VCo4Ga3 (P4/mmm)

VCo4Ga3 was built from FeCo4Ga3 (P4/mmm) by replacing Fe by V.

Method
VASP relaxed the cell in PBEsol, with PBE PAW potentials (V_sv, Co, Ga_d), a 500 eV cutoff, Gaussian smearing of 0.1 eV. That geometry also served for r2SCAN (GPAW). A copy was also relaxed with the machine-learned potential PET-OMat-S and SOGGA11 (VASP).

Computing times, on virtual CPUs of a shared Intel Xeon server
Method | k-points | One run
PBEsol (VASP) | 13×13×3 | not given
SOGGA11 (VASP) | 13×13×3 | not given
r2SCAN (GPAW) | 13×13×3 | 5.5 min on 8 CPUs
PET-OMat-S | n/a | under 1 s on 1 CPU
PBEsol+DMFT (w2dynamics) | 16×16×4 | not given
One run is the wall time to compute the 8-atom cell from scratch, at fixed geometry with those k-points, plus any analysis of its bands, orbitals and charges, which differs between methods. DMFT's k-points and times are for primitive cells, which can have fewer atoms, and one run covers its bands and all the iterations of its loop.

In a related crystal, the spin moment per atom still moved on a denser k-mesh. SOGGA11 is a GGA of the Minnesota family, which keeps the gradient expansion to second order and was otherwise fitted to molecules. The density of states is a broadened average over interpolated bands, and can be 20% or more from the value at the Fermi level itself. The spins were started parallel, and another order may lie lower.

Structure
The crystal is tetragonal (P4/mmm). Its primitive cell in POSCAR format:
VCo4Ga3
1.0
2.8429 0 0
0 2.8429 0
0 0 11.4081
V Co Ga
1 4 3
Direct
0 0 0
0.5 0.5 0.1211
0.5 0.5 0.8789
0.5 0.5 0.3746
0.5 0.5 0.6254
0 0 0.5
0 0 0.2493
0 0 0.7507

Stability
At 0 K, PET-OMat-S finds no imaginary vibration in a supercell of 32 atoms.

Properties
Property | PBEsol | PET-OMat-S | r2SCAN | SOGGA11
Formation energy (eV/atom) | −0.301 | −0.247 | n/a | −0.236
Spin moment per atom (μB) | 0.29 | n/a | 0.39 | 0.30
Volume per atom (Å³) | 11.53 | 12.04 | n/a | 12.61
Bulk modulus (GPa) | n/a | 170 | n/a | n/a
Density of states at E_F (states/eV per atom) | 0.78 | n/a | 0.59 | 0.89

It has no band gap in PBEsol, and the states at the Fermi level are mainly Co d and V d. Dynamical mean-field theory (PBEsol+DMFT in w2dynamics; U = 7.3 eV and J = 0.88 eV on Co d; U = 4.9 eV and J = 0.64 eV on V d) describes the paramagnet at 600 K. Such results depend on U and J. The paramagnet is a Fermi liquid. It has a mass enhancement of 1.6 and no large unscreened d moment.